LuBPAs (Pmm2)

This crystal was built from InAlPAs (Pmm2; itself made from In2PAs by substitution) by replacing In by Lu, then replacing Al by B.

Structure relaxed by PBEsol in the program VASP. Also run on that structure: LAK (VASP). Relaxed separately: the machine-learned potential MACE-MPA-0.

Computing times, on virtual CPUs of a shared server
Method | k-points | One run
PBEsol (VASP) | 9×9×6 | 69 s on 1 CPU
LAK (VASP) | 9×9×6 | 5.2 min on 1 CPU
MACE-MPA-0 | n/a | under 1 s on 1 CPU
One run is the wall time to compute the 4-atom cell from scratch, at fixed geometry with those k-points, plus any analysis of its bands, orbitals and charges, which differs between methods.

The cell's proportions changed by 43% as it relaxed. A machine-learned potential finds that this structure, once disturbed, distorts and gains at least 159 meV per atom. The density of states is a broadened average over interpolated bands, and can be 20% or more from the value at the Fermi level itself. The formation energy's elemental references include orthorhombic P. The Fermi velocity is from interpolated bands, which at times puts it 10 to 20% too low.

Formation energy (eV/atom): PBEsol gives −0.167, MACE-MPA-0 gives −0.279
Volume per atom (Å³): PBEsol gives 18.17, MACE-MPA-0 gives 19.16
Density of states at E_F (states/eV per atom): PBEsol gives 0.58, LAK gives 0.50
Highest phonon at Γ (cm⁻¹): PBEsol gives 715, MACE-MPA-0 gives 573
Mean Fermi velocity (10⁵ m/s): PBEsol gives 3.9, LAK gives 4.5

It has no band gap in PBEsol.

At 0 K, PBEsol finds it unstable against strain.

Orthorhombic, Pmm2 (No. 25), with a = 3.176 Å, b = 3.357 Å, c = 6.818 Å
B 1c (1/2, 0, 0.738)
P 1a (0, 0, 0.575)
As 1d (1/2, 1/2, 0.921)
Lu 1b (0, 1/2, 0.266)